Computed properties of HfTiS4 (I41/amd)

This crystal was modelled from HfSiO4 (I41/amd) by replacing Si by Ti, then replacing O by S.

VASP relaxed the cell in PBEsol, with PBE PAW potentials (S, Ti_sv, Hf_pv), a 520 eV cutoff, Gaussian smearing of 0.02 eV. A copy was also relaxed with the machine-learned potential MACE-MPA-0+D3(BJ).

Computing times, on virtual CPUs of a shared server
Method | k-points | One run
PBEsol (VASP) | 5×5×5 | 4.4 min on 2 CPUs
MACE-MPA-0+D3(BJ) | n/a | under 1 s on 1 CPU
One run is the wall time to compute the 12-atom cell from scratch, at fixed geometry with those k-points, plus any analysis of its bands, orbitals and charges, which differs between methods.

The formation energy's elemental references include the S8 molecule. In PBEsol, the valence edge lies off the points of symmetry and was only roughly located, which at times puts the hole mass 10% or more off.

The crystal is tetragonal (I41/amd). Its primitive cell in POSCAR format:
HfTiS4
1.0
-4.1972 4.1972 3.674
4.1972 -4.1972 3.674
4.1972 4.1972 -3.674
S Ti Hf
8 2 2
Direct
0.1034 0.3001 0.8033
0.0501 0.7469 0.6967
0.0501 0.3534 0.3033
0.4969 0.3001 0.1967
0.6999 0.5031 0.8033
0.6466 0.9499 0.6967
0.2531 0.9499 0.3033
0.6999 0.8966 0.1967
0.25 0.75 0.5
0.5 0.5 0
0 0 0
0.75 0.25 0.5

Property | Method and value
Band gap (eV) | PBEsol gives 1.10
Formation energy (eV/atom) | PBEsol gives −1.216, MACE-MPA-0+D3(BJ) gives −1.223
Volume per atom (Å³) | PBEsol gives 21.57, MACE-MPA-0+D3(BJ) gives 21.82
Harmonic-mean electron mass (m_e) | PBEsol gives 0.739
Harmonic-mean hole mass (m_e) | PBEsol gives 0.86

In PBEsol the gap is indirect; the valence edge is mainly S p; the conduction edge is mainly Ti d and Hf d.

At 0 K, PBEsol finds it unstable, with imaginary vibration at the zone centre (down to 31i cm⁻¹).